In2HfMnSi2 (P-3m1)

In2HfMnSi2 was modelled from Mg2HfZrSi2 (P-3m1; itself made from ZrBeSi by substitution) by replacing Mg by In, then replacing Zr by Mn.

The geometry is from PBE (VASP, 500 eV cutoff) under symmetry constraints. Values from the machine-learned potential SevenNet-0 follow a separate relaxation.

Computing times, on virtual CPUs of a shared server
Method | k-points | One run
PBE (VASP) | 9×9×6 | 4.3 min on 2 CPUs
SevenNet-0 | n/a | under 1 s on 1 CPU
One run is the wall time to compute the 6-atom cell from scratch, at fixed geometry with those k-points, plus any analysis of its bands, orbitals and charges, which differs between methods.

A machine-learned potential finds that this structure, once disturbed, distorts and gains at least 283 meV per atom. The density of states is a broadened average over interpolated bands, and can be 20% or more from the value at the Fermi level itself. The formation energy's elemental references include antiferromagnetic fcc Mn. The spins were started parallel, and another order may lie lower.

Property | Method and value
Formation energy (eV/atom) | PBE gives 0.239, SevenNet-0 gives 0.107
Spin moment per atom (μB) | PBE gives 0.50
Volume per atom (Å³) | PBE gives 18.53, SevenNet-0 gives 18.45
Density of states at E_F (states/eV per atom) | PBE gives 0.66

It has no band gap in PBE.

At 0 K, SevenNet-0 finds almost no stiffness against one strain. In PBE it is unstable against its elements.

The crystal is trigonal (P-3m1). Its primitive cell in fractional coordinates:
a, b, c = 4.749, 4.749, 5.693 Å; α, β, γ = 90°, 90°, 120°
In 0.6667 0.3333 0.7138
In 0.3333 0.6667 0.2862
Si 0.6667 0.3333 0.2298
Si 0.3333 0.6667 0.7702
Mn 0 0 0.5
Hf 0 0 0